Relaxed structures: Y2MnFe3Ge4

In Y2MnFe3Ge4, every Mn atom was replaced by Ti, Co or Ru. Each began in the structure of Y2MnFe3Ge4, and the atoms and the lattice relaxed within its symmetry.

Y2TiFe3Ge4 (C222), held on the lattice of Y2MnFe3Ge4, spin-polarized, relaxed in PBEsol (VASP):
{"group": "C222", "cell": {"a": 5.524, "b": 10.326, "c": 5.497}, "sites": [["Fe", "2b", 0, 0.5, 0], ["Fe", "2c", 0, 0.5, 0.5], ["Fe", "2d", 0, 0, 0.5], ["Ge", "8l", 0.2446, 0.3684, 0.2643], ["Ti", "2a", 0, 0, 0], ["Y", "4k", 0.25, 0.25, 0.7552]]}
